Relaxed structures: GeSiSb2O

In GeSiSb2O, every Sb atom was replaced by P or As. Each began in the structure of GeSiSb2O, and the atoms and the lattice relaxed within its symmetry.

GeSiAs2O (Cc), held on the lattice of GeSiSb2O, relaxed in PBEsol (VASP):
{"group": "Cc", "cell": {"a": 11.305, "b": 6.519, "c": 6.44, "beta": 90.78}, "sites": [["As", "4a", 0.1641, 0.2097, 0.1466], ["As", "4a", 0.3373, 0.3087, 0.6302], ["Ge", "4a", 0.1498, 0.154, 0.7612], ["O", "4a", 0.4928, 0.274, 0.2008], ["Si", "4a", 0.3559, 0.345, 0.2539]]}
